Relaxed structures: Cs2NH5

Films of Cs2NH5 with (010) faces were cut to different thicknesses. Each has the bulk's composition, and bare surfaces. Indices refer to the conventional cell of the ordered crystal (Cm). The in-plane lattice was held at the bulk's, and all atoms relaxed.

Cs2NH5 (Cm), relaxed in BLYP+D3(BJ) (SIESTA) (doubtful: it relaxed to a cell whose proportions differ from the given one's by over 8%):
{"group": "Cm", "cell": {"a": 10.498, "b": 4.422, "c": 6.786, "beta": 96.08}, "sites": [["Cs", "2a", 0.2025, 0.5, 0.6087], ["Cs", "2a", 0.4966, 0.5, 0.0268], ["H", "2a", 0.2125, 0.5, 0.0575], ["H", "2a", 0.3483, 0, 0.4034], ["H", "2a", 0.4256, 0, 0.6863], ["H", "4b", 0.2637, 0.1946, 0.2058], ["N", "2a", 0.2673, 0, 0.2979]]}

The (010) surface of Cs2NH5 (Cm), 4.4 Å film, relaxed in HSE06 (VASP):
16
Lattice="7.4011 0.0309 0 -1.4251 10.312 0 0 0 16.8776" pbc="T T F"
H 0.851 8.468 6.779
Cs 4.279 1.531 7.343
Cs -0.431 4.998 7.337
H -0.185 2.024 7.536
N 1.227 8.013 7.602
H 4.038 4.41 7.792
H 1.881 8.664 8.057
H 0.448 7.817 8.25
H 1.161 2.661 8.628
H 2.594 3.508 8.821
H 3.325 9.566 9.086
N 1.94 2.857 9.275
H -0.897 7.18 9.342
Cs 3.566 6.687 9.534
Cs -1.144 10.154 9.541
H 1.564 3.312 10.099

The (010) surface of Cs2NH5 (Cm), 4.4 Å film, relaxed in PBEsol (Quantum ESPRESSO):
16
Lattice="7.0157 -0.0103 0 -1.4141 10.1493 0 0 0 16.8776" pbc="T T F"
H 0.705 8.361 6.828
Cs 3.981 1.47 7.324
Cs -0.347 4.92 7.351
H -0.124 1.959 7.496
N 1.117 7.879 7.642
H 3.747 4.314 7.809
H 1.784 8.55 8.116
H 0.334 7.648 8.323
H 1.041 2.573 8.555
H 2.491 3.476 8.761
H 3.04 9.388 9.068
N 1.824 2.804 9.236
H -0.831 7.033 9.382
Cs -1.054 9.995 9.526
Cs 3.274 6.544 9.553
H 1.412 3.286 10.049

The (010) surface of Cs2NH5 (Cm), 4.4 Å film, relaxed in r2SCAN (VASP):
16
Lattice="7.0911 0.1034 0 -1.2646 10.3588 0 0 0 16.8776" pbc="T T F"
H 0.737 8.629 6.804
Cs 4.05 1.579 7.306
Cs -0.199 4.991 7.268
H 0.028 1.919 7.437
N 1.219 8.114 7.536
H 3.832 4.496 7.736
H 1.87 8.766 8.003
H 0.513 7.82 8.239
H 1.145 2.64 8.639
H 2.503 3.587 8.875
H 3.2 9.676 9.142
N 1.852 2.935 9.342
H -0.605 7.099 9.441
Cs 3.418 6.758 9.571
Cs -0.831 10.171 9.61
H 1.369 3.449 10.074

The (010) surface of Cs2NH5 (Cm), 4.4 Å film, relaxed in BLYP+D3(BJ) (SIESTA):
16
Lattice="6.7884 0.0805 0 -1.2385 10.423 0 0 0 16.8776" pbc="T T F"
H 0.61 8.722 6.724
Cs -0.09 5.007 7.192
Cs 3.87 1.564 7.282
H 0.121 1.888 7.432
N 1.126 8.164 7.438
H 3.569 4.517 7.715
H 1.787 8.831 7.935
H 0.418 7.85 8.178
H 1.037 2.639 8.699
H 2.407 3.619 8.943
H 2.95 9.728 9.163
N 1.745 2.953 9.44
H -0.498 7.099 9.445
Cs 3.25 6.775 9.595
Cs -0.709 10.218 9.686
H 1.23 3.511 10.154

The (010) surface of Cs2NH5 (Cm), 6.6 Å film, relaxed in HSE06 (VASP):
24
Lattice="7.4011 0.0309 0 -1.4251 10.312 0 0 0 19.0662" pbc="T T F"
H 0.462 8.533 6.218
N 1.022 7.966 6.845
H 1.932 8.435 6.945
Cs 4.337 1.673 7.293
H -0.117 2.39 7.373
Cs 6.661 5.273 7.393
H 3.634 9.258 7.637
H 0.568 7.989 7.763
H 1.372 2.609 8.716
N 1.993 2.531 9.533
H 2.644 3.32 9.533
H 4.508 4.346 9.533
Cs 3.047 7.121 9.533
H -0.116 7.255 9.533
Cs -1.401 10.17 9.533
H 1.372 2.609 10.35
H 0.568 7.989 11.303
H 3.634 9.258 11.429
H -0.117 2.39 11.693
Cs 6.661 5.273 11.673
Cs 4.337 1.673 11.773
H 1.932 8.435 12.121
N 1.022 7.966 12.221
H 0.462 8.533 12.848

The (010) surface of Cs2NH5 (Cm), 6.6 Å film, relaxed in PBEsol (Quantum ESPRESSO):
24
Lattice="7.0157 -0.0103 0 -1.4141 10.1493 0 0 0 19.0662" pbc="T T F"
H 0.389 8.336 6.387
N 0.961 7.803 7.059
H 1.849 8.365 7.21
Cs 4.004 1.661 7.347
H -0.015 2.321 7.397
Cs -0.679 5.114 7.412
H 3.311 9.147 7.738
H 0.437 7.795 7.969
H 1.221 2.581 8.691
N 1.857 2.518 9.533
H 2.536 3.315 9.533
H 4.287 4.176 9.533
Cs 2.924 6.958 9.533
H -0.31 7.12 9.533
Cs -1.366 10.041 9.533
H 1.221 2.581 10.375
H 0.437 7.795 11.097
H 3.311 9.147 11.329
Cs 4.004 1.661 11.719
H -0.015 2.321 11.67
Cs -0.679 5.114 11.655
H 1.849 8.365 11.856
N 0.961 7.803 12.008
H 0.389 8.336 12.679

The (010) surface of Cs2NH5 (Cm), 6.6 Å film, relaxed in r2SCAN (VASP):
24
Lattice="7.0911 0.1034 0 -1.2646 10.3588 0 0 0 19.0662" pbc="T T F"
H 0.46 8.562 6.31
N 1.051 8.016 6.932
H 1.927 8.551 7.056
Cs 4.076 1.771 7.256
H 0.086 2.357 7.268
Cs -0.592 5.222 7.366
H 3.551 9.398 7.652
H 0.577 7.99 7.846
H 1.297 2.656 8.703
N 1.913 2.609 9.533
H 2.557 3.408 9.533
H 4.411 4.35 9.533
Cs 3.089 7.217 9.533
H -0.147 7.251 9.533
Cs -1.171 10.242 9.533
H 1.297 2.656 10.364
H 0.577 7.99 11.221
H 3.551 9.398 11.415
Cs -0.592 5.222 11.7
Cs 4.076 1.771 11.81
H 0.086 2.357 11.798
H 1.927 8.551 12.01
N 1.051 8.016 12.134
H 0.46 8.562 12.757

The (010) surface of Cs2NH5 (Cm), 6.6 Å film, relaxed in BLYP+D3(BJ) (SIESTA):
24
Lattice="6.7884 0.0805 0 -1.2385 10.423 0 0 0 19.0662" pbc="T T F"
H 0.183 8.717 6.47
N 0.829 8.105 7.015
Cs 3.802 1.681 7.107
H 0.341 2.306 7.149
H 1.734 8.654 7.14
Cs -0.411 5.135 7.366
H 3.319 9.452 7.641
H 0.395 7.994 7.976
H 1.3 2.695 8.67
N 1.919 2.669 9.533
H 2.605 3.473 9.533
H 4.284 4.383 9.533
H -0.222 7.249 9.533
Cs 3.099 7.266 9.533
Cs -1.055 10.32 9.533
H 1.3 2.695 10.397
H 0.395 7.994 11.091
H 3.319 9.452 11.425
Cs -0.411 5.135 11.701
H 0.341 2.306 11.918
H 1.734 8.654 11.926
Cs 3.802 1.681 11.959
N 0.829 8.105 12.052
H 0.183 8.717 12.596

The (010) surface of Cs2NH5 (Cm), 8.8 Å film, relaxed in HSE06 (VASP):
32
Lattice="7.4011 0.0309 0 -1.4251 10.312 0 0 0 21.2548" pbc="T T F"
H 0.737 8.482 6.851
Cs 4.263 1.673 6.973
H -0.108 2.073 7.082
Cs -0.392 5.043 7.37
N 1.196 8.036 7.638
H 4.172 4.423 8
H 1.856 8.717 8.036
H 1.286 2.577 8.325
H 0.485 7.833 8.354
H 2.602 3.464 8.87
H 3.163 9.839 8.978
N 1.973 2.684 9.084
Cs -1.245 10.257 9.281
H -0.731 7.144 9.649
Cs 3.5 6.754 9.8
H 1.46 2.852 9.947
H 0.748 8.008 11.308
Cs 4.213 1.598 11.454
H -0.018 1.988 11.606
Cs -0.533 5.101 11.974
N 1.26 7.84 12.171
H 3.876 4.683 12.276
H 1.89 8.62 12.385
H 1.197 2.677 12.901
H 0.574 7.733 12.929
H 2.569 3.561 13.219
H 3.459 9.579 13.255
N 1.908 2.88 13.617
Cs -1.104 10.199 13.885
H -0.821 7.229 14.173
Cs 3.55 6.829 14.281
H 1.45 3.326 14.404

The (010) surface of Cs2NH5 (Cm), 8.8 Å film, relaxed in PBEsol (Quantum ESPRESSO):
32
Lattice="7.0157 -0.0103 0 -1.4141 10.1493 0 0 0 21.2548" pbc="T T F"
H 0.658 8.252 6.918
Cs 3.927 1.711 7.038
H -0.026 2.068 7.075
Cs -0.308 4.97 7.601
N 1.144 7.854 7.736
H 1.789 8.611 8.106
H 1.109 2.51 8.33
H 0.422 7.678 8.487
H 4.047 4.197 8.568
H 2.864 9.72 8.888
H 2.44 3.392 9.04
N 1.758 2.603 9.16
Cs -1.235 10.072 9.289
H -0.652 7.106 9.753
H 1.184 2.687 10.03
Cs 3.273 6.771 9.984
H 0.477 7.761 11.225
Cs 3.98 1.696 11.271
H 0.055 2.032 11.502
Cs -0.528 4.997 11.966
N 1.05 7.677 12.094
H 1.733 8.466 12.214
H 3.571 4.645 12.367
H 3.34 9.271 12.687
H 1.129 2.603 12.767
H 0.402 7.584 12.925
H 2.496 3.536 13.149
N 1.851 2.779 13.519
Cs -1.015 10.044 13.653
Cs 3.22 6.786 14.217
H -0.733 7.142 14.18
H 1.365 3.178 14.337

The (010) surface of Cs2NH5 (Cm), 8.8 Å film, relaxed in r2SCAN (VASP):
32
Lattice="7.0911 0.1034 0 -1.2646 10.3588 0 0 0 21.2548" pbc="T T F"
H 0.698 8.632 6.768
Cs 4.002 1.711 6.976
H 0.08 2 7.076
Cs -0.168 5.041 7.278
N 1.221 8.146 7.493
H 3.98 4.516 7.917
H 1.854 8.837 7.928
H 0.549 7.865 8.229
H 1.225 2.568 8.405
H 2.479 3.541 8.972
H 3.032 9.939 9.036
N 1.89 2.727 9.183
Cs -0.983 10.26 9.364
H -0.494 7.13 9.571
Cs 3.378 6.862 9.745
H 1.359 2.85 10.047
H 0.726 8.03 11.208
Cs 4.01 1.683 11.509
H 0.138 1.951 11.684
Cs -0.351 5.08 11.891
N 1.258 7.907 12.072
H 3.664 4.76 12.219
H 1.847 8.72 12.283
H 0.592 7.748 12.85
H 1.181 2.685 13.026
H 2.486 3.658 13.326
H 3.347 9.696 13.338
N 1.853 2.967 13.761
Cs -0.8 10.221 13.977
H -0.552 7.18 14.178
Cs 3.369 6.891 14.278
H 1.33 3.453 14.487

The (010) surface of Cs2NH5 (Cm), 8.8 Å film, relaxed in BLYP+D3(BJ) (SIESTA):
32
Lattice="6.7884 0.0805 0 -1.2385 10.423 0 0 0 21.2548" pbc="T T F"
H 0.636 8.705 6.729
Cs 3.789 1.687 6.969
H 0.124 1.986 7.108
Cs -0.07 5.054 7.193
N 1.171 8.2 7.467
H 3.642 4.576 7.743
H 1.794 8.922 7.943
H 0.474 7.888 8.211
H 1.107 2.564 8.453
H 2.359 3.617 8.987
H 2.838 9.979 9.046
N 1.796 2.765 9.243
Cs -0.896 10.281 9.414
H -0.444 7.13 9.514
Cs 3.245 6.85 9.69
H 1.258 2.882 10.133
H 0.639 8.094 11.122
Cs 3.864 1.638 11.565
H 0.175 1.919 11.741
Cs -0.277 5.07 11.841
N 1.177 7.976 12.012
H 3.458 4.767 12.209
H 1.74 8.828 12.268
H 0.488 7.776 12.802
H 1.093 2.677 13.044
H 2.413 3.71 13.312
H 3.023 9.788 13.512
N 1.791 2.988 13.787
H -0.496 7.198 14.146
Cs -0.69 10.265 14.061
Cs 3.169 6.899 14.286
H 1.255 3.493 14.525

The (010) surface of Cs2NH5 (Cm), 10.9 Å film, relaxed in HSE06 (VASP):
40
Lattice="7.4011 0.0309 0 -1.4251 10.312 0 0 0 23.4433" pbc="T T F"
H 0.589 8.519 6.443
Cs 3.78 2.028 7.183
H 0.767 2.318 7.191
N 1.091 8.112 7.224
Cs -0.306 5.028 7.457
H 1.753 8.828 7.555
H 0.411 7.957 7.984
H 3.099 9.959 8.477
H 1.454 2.664 8.889
H 4.578 4.327 8.97
Cs 3.507 7.159 9.34
H -0.689 7.279 9.356
Cs -1.404 10.306 9.418
N 1.946 2.677 9.795
H 2.579 3.474 9.809
H 1.241 2.739 10.535
H 0.566 7.582 10.894
Cs 4.172 1.145 11.722
H -0.283 2.179 11.722
Cs 6.244 5.113 11.722
N 1.16 7.46 11.722
H 1.884 8.178 11.722
H 4.128 8.83 11.722
H 0.566 7.582 12.549
H 1.241 2.739 12.908
N 1.946 2.677 13.648
H 2.579 3.474 13.634
Cs -1.404 10.306 14.026
Cs 3.507 7.159 14.103
H -0.689 7.279 14.088
H 4.578 4.327 14.473
H 1.454 2.664 14.554
H 3.099 9.959 14.966
H 0.411 7.957 15.46
H 1.753 8.828 15.889
Cs -0.306 5.028 15.986
N 1.091 8.112 16.219
Cs 3.78 2.028 16.261
H 0.767 2.318 16.253
H 0.589 8.519 17

The (010) surface of Cs2NH5 (Cm), 10.9 Å film, relaxed in PBEsol (Quantum ESPRESSO):
40
Lattice="7.0157 -0.0103 0 -1.4141 10.1493 0 0 0 23.4433" pbc="T T F"
H 0.454 8.442 6.647
Cs 3.662 1.925 7.296
H 0.597 2.195 7.276
N 0.976 8.001 7.42
Cs -0.236 4.951 7.583
H 1.619 8.747 7.811
H 0.28 7.788 8.19
H 2.768 9.77 8.713
H 1.3 2.576 8.813
H 4.303 4.208 9.079
Cs 3.249 6.995 9.443
H -0.671 7.131 9.475
Cs -1.321 10.105 9.525
N 1.833 2.623 9.728
H 2.516 3.411 9.702
H 1.145 2.693 10.516
H 0.448 7.473 10.873
Cs 3.934 1.152 11.722
H -0.155 2.167 11.722
Cs 5.941 4.971 11.722
N 1.063 7.376 11.722
H 1.791 8.122 11.722
H 3.881 8.703 11.722
H 0.448 7.473 12.57
H 1.145 2.693 12.928
N 1.833 2.623 13.716
H 2.516 3.411 13.741
Cs -1.321 10.105 13.919
Cs 3.249 6.995 14
H -0.671 7.131 13.969
H 4.303 4.208 14.365
H 1.3 2.576 14.63
H 2.768 9.77 14.73
H 0.28 7.788 15.253
H 1.619 8.747 15.633
Cs -0.236 4.951 15.861
N 0.976 8.001 16.024
Cs 3.662 1.925 16.148
H 0.597 2.195 16.167
H 0.454 8.442 16.797

The (010) surface of Cs2NH5 (Cm), 10.9 Å film, relaxed in r2SCAN (VASP):
40
Lattice="7.0911 0.1034 0 -1.2646 10.3588 0 0 0 23.4433" pbc="T T F"
H 0.541 8.68 6.484
H 0.605 2.197 7.137
Cs 3.802 2.037 7.186
N 1.105 8.23 7.201
Cs -0.136 5.044 7.419
H 1.72 8.964 7.589
H 0.465 7.967 7.972
H 2.92 10.068 8.699
H 1.352 2.656 8.796
H 4.408 4.42 8.93
H -0.459 7.228 9.36
Cs 3.394 7.251 9.385
Cs -1.079 10.281 9.473
N 1.868 2.728 9.69
H 2.49 3.538 9.665
H 1.184 2.779 10.457
H 0.573 7.632 10.885
Cs 4.021 1.206 11.722
H -0.158 2.181 11.722
Cs 6.081 5.199 11.722
N 1.176 7.581 11.722
H 1.816 8.377 11.722
H 4.265 8.909 11.722
H 0.573 7.632 12.559
H 1.184 2.779 12.987
N 1.868 2.728 13.753
H 2.49 3.538 13.778
Cs -1.079 10.281 13.97
H -0.459 7.228 14.083
Cs 3.394 7.251 14.058
H 4.408 4.42 14.513
H 1.352 2.656 14.647
H 2.92 10.068 14.744
H 0.465 7.967 15.471
H 1.72 8.964 15.854
Cs -0.136 5.044 16.025
N 1.105 8.23 16.243
Cs 3.802 2.037 16.257
H 0.605 2.197 16.306
H 0.541 8.68 16.96

The (010) surface of Cs2NH5 (Cm), 10.9 Å film, relaxed in BLYP+D3(BJ) (SIESTA):
40
Lattice="6.7884 0.0805 0 -1.2385 10.423 0 0 0 23.4433" pbc="T T F"
H 0.461 8.749 6.491
Cs 3.778 1.993 7.174
H 0.464 2.194 7.156
N 1.035 8.282 7.225
Cs -0.03 5.085 7.456
H 1.648 9.045 7.647
H 0.368 8 8.009
H 2.717 10.092 8.695
H 1.26 2.672 8.77
H 4.159 4.458 8.914
H -0.45 7.26 9.368
Cs 3.238 7.276 9.442
Cs -0.955 10.313 9.49
H 2.45 3.597 9.614
N 1.808 2.768 9.673
H 1.122 2.807 10.476
H 0.396 7.649 10.856
Cs 3.827 1.175 11.722
H -0.091 2.187 11.722
Cs 5.841 5.065 11.722
N 1.012 7.627 11.722
H 1.628 8.471 11.722
H 4.068 9.001 11.722
H 0.396 7.649 12.587
H 1.122 2.807 12.967
N 1.808 2.768 13.77
H 2.45 3.597 13.829
Cs 3.238 7.276 14.001
Cs -0.955 10.313 13.953
H -0.45 7.26 14.076
H 4.159 4.458 14.529
H 1.26 2.672 14.673
H 2.717 10.092 14.748
H 0.368 8 15.434
H 1.648 9.045 15.797
Cs -0.03 5.085 15.987
N 1.035 8.282 16.218
Cs 3.778 1.993 16.269
H 0.464 2.194 16.287
H 0.461 8.749 16.953
